Relaxed structures: SO3

In SO3, one S atom in 8 was replaced by Mg, Sn or Sb. All runs used one cell of 32 atoms, in which the atoms and the lattice relaxed.

Sn substituting for S in SO3 (P21/c), 1 in 8, spin-polarized, relaxed in r2SCAN+D3(BJ):
32
Lattice="-5.8385 4.3667 0.1642 -5.5833 -3.9961 -0.128 2.7717 0.2103 8.6585" pbc="T T T"
O -2.116 1.544 0.502
O -7.644 1.491 0.625
O -6.224 -0.896 1.389
O -6.342 3.286 1.519
O -4.605 -3.234 1.575
S -7.452 -1.894 1.668
O -4.534 0.729 1.802
S -7.475 2.161 1.848
S 0.058 -0.007 2.434
O -2.62 -1.606 2.489
S -5.546 0.08 2.53
O -2.823 2.753 2.597
O -1.27 0.947 2.725
O -6.717 1.134 2.89
O -5.386 -0.678 3.706
O -5.573 3.711 3.825
O -3.341 -3.031 4.989
O -3.49 1.098 4.983
O -2.064 -0.654 5.788
O -7.38 -0.104 5.776
O -0.052 1.214 5.903
S -3.181 0.483 6.217
S -8.654 0.576 6.238
O -6.01 2.267 6.212
S -1.199 -1.538 6.833
Sn -6.223 -1.349 6.925
O -4.257 -0.283 6.877
O -2.258 -2.671 7.209
O -2.475 1.311 7.207
O -3.874 3.766 7.204
O -0.995 -0.821 8.034
O -6.683 -0.492 8.598

Sn substituting for S in SO3 (P21/c), 1 in 8, spin-polarized, relaxed in rVV10:
32
Lattice="-5.8666 4.3608 0.1241 -5.695 -4.1027 -0.1357 2.8439 0.2099 8.644" pbc="T T T"
O -2.111 1.501 0.526
O -7.723 1.439 0.556
O -6.291 -0.992 1.363
O -6.363 3.249 1.45
O -4.633 -3.386 1.578
S -7.545 -2.008 1.687
O -4.589 0.69 1.773
S -7.558 2.131 1.791
O -2.689 -1.6 2.467
S 0.119 -0.056 2.452
S -5.602 0.026 2.524
O -2.812 2.758 2.639
O -1.22 0.938 2.798
O -6.818 1.082 2.893
O -5.427 -0.729 3.724
O -5.534 3.614 3.803
O -3.493 1.043 4.881
O -3.504 -3.049 5
O -7.548 -0.18 5.64
O -2.02 -0.726 5.719
O -0.004 1.189 5.767
S -8.797 0.51 6.206
S -3.197 0.45 6.151
O -6.006 2.135 6.188
S -1.184 -1.603 6.819
Sn -6.291 -1.454 6.774
O -4.27 -0.333 6.83
O -2.492 1.306 7.149
O -2.304 -2.747 7.229
O -3.916 3.795 7.188
O -0.991 -0.868 8.033
O -6.669 -0.636 8.52

Sb substituting for S in SO3 (P21/c), 1 in 8, spin-polarized, relaxed in r2SCAN+D3(BJ):
32
Lattice="-6.0908 4.3016 -0.0077 -5.8472 -3.9431 -0.062 2.9789 -0.0294 8.5869" pbc="T T T"
O -7.916 1.528 0.447
O -2.067 1.253 0.57
O -6.53 -0.935 1.347
O -6.539 3.24 1.393
O -4.879 0.769 1.627
O -4.735 -3.226 1.75
S -7.704 -1.996 1.724
S -7.747 2.181 1.68
S -5.849 0.108 2.403
O -2.645 -1.475 2.452
S 0.15 -0.033 2.51
O -2.828 2.595 2.568
O -7.062 1.133 2.739
O -1.131 0.939 2.827
O -5.622 -0.561 3.621
O -5.751 3.569 3.708
O -3.313 -3.19 4.799
O -3.421 0.913 4.894
O -7.805 -0.462 5.625
O -1.971 -0.811 5.705
S -9.064 0.373 5.949
O -0.031 1.262 5.855
O -6.312 1.869 5.993
S -3.223 0.187 6.087
O -4.262 -0.602 6.678
S -1.224 -1.804 6.766
O -4.136 3.583 6.795
O -2.394 -2.836 7.092
Sb -1.053 2.34 7.059
O -2.596 1.039 7.204
O -1 -1.099 7.969
O -6.839 -0.646 8.501

Sb substituting for S in SO3 (P21/c), 1 in 8, spin-polarized, relaxed in rVV10:
32
Lattice="-6.0372 4.3548 0 -5.8338 -4.0457 -0.0742 2.9664 0.0049 8.5751" pbc="T T T"
O -7.897 1.489 0.428
O -2.061 1.283 0.529
O -6.466 -1.007 1.32
O -6.486 3.241 1.357
O -4.797 0.733 1.638
O -4.692 -3.36 1.729
S -7.685 -2.07 1.698
S -7.724 2.163 1.672
O -2.685 -1.532 2.45
S -5.78 0.058 2.423
S 0.164 -0.073 2.511
O -2.838 2.641 2.558
O -1.149 0.927 2.845
O -7.027 1.095 2.776
O -5.552 -0.633 3.651
O -5.691 3.562 3.728
O -3.367 -3.245 4.766
O -3.46 0.99 4.899
O -7.732 -0.44 5.551
O -2.013 -0.808 5.685
O 0.071 1.252 5.796
S -9.018 0.352 5.934
O -6.257 1.919 5.989
S -3.226 0.289 6.125
S -1.241 -1.806 6.767
O -4.291 -0.483 6.766
O -4.105 3.625 6.79
Sb -6.677 -1.637 6.889
O -2.429 -2.881 7.104
O -2.533 1.137 7.213
O -1.023 -1.108 7.999
O -6.806 -0.649 8.432
